Relaxed structures: In6N5P

One point defect at a time was put into In6N5P: N vacancy (site 3 of 5); N vacancy (site 4 of 5). The perfect cell has 36 atoms. Its lattice was held, and the atoms relaxed.

A neutral N vacancy (site 3 of 5) in In6N5P (P3m1), 36-atom cell, relaxed in PBEsol:
{"group": "P31m", "cell": {"a": 6.256, "c": 17.907}, "sites": [["In", "1a", 0, 0, 0.014], ["In", "1a", 0, 0, 0.3293], ["In", "1a", 0, 0, 0.6033], ["In", "2b", "1/3", "2/3", 0.0115], ["In", "2b", "1/3", "2/3", 0.3296], ["In", "2b", "1/3", "2/3", 0.6513], ["In", "3c", 0, 0.3293, 0.8529], ["In", "3c", 0, 0.334, 0.1708], ["In", "3c", 0, 0.3472, 0.4889], ["N", "1a", 0, 0, 0.2077], ["N", "1a", 0, 0, 0.893], ["N", "2b", "1/3", "2/3", 0.2084], ["N", "2b", "1/3", "2/3", 0.5294], ["N", "2b", "1/3", "2/3", 0.8885], ["N", "3c", 0, 0.333, 0.3682], ["N", "3c", 0, 0.3347, 0.0489], ["P", "3c", 0, 0.2855, 0.708]]}

A neutral N vacancy (site 4 of 5) in In6N5P (P3m1), 36-atom cell, relaxed in PBEsol:
{"group": "P31m", "cell": {"a": 6.256, "c": 17.907}, "sites": [["In", "1a", 0, 0, 0.1643], ["In", "1a", 0, 0, 0.4853], ["In", "1a", 0, 0, 0.8541], ["In", "2b", "1/3", "2/3", 0.1695], ["In", "2b", "1/3", "2/3", 0.4836], ["In", "2b", "1/3", "2/3", 0.8595], ["In", "3c", 0, 0.663, 0.642], ["In", "3c", 0, 0.6689, 0.3265], ["In", "3c", 0, 0.6753, 0.0158], ["N", "1a", 0, 0, 0.3648], ["N", "2b", "1/3", "2/3", 0.048], ["N", "2b", "1/3", "2/3", 0.3627], ["N", "3c", 0, 0.6655, 0.5223], ["N", "3c", 0, 0.6698, 0.2049], ["N", "3c", 0, 0.6701, 0.8935], ["P", "1a", 0, 0, 0.7113], ["P", "2b", "1/3", "2/3", 0.715]]}
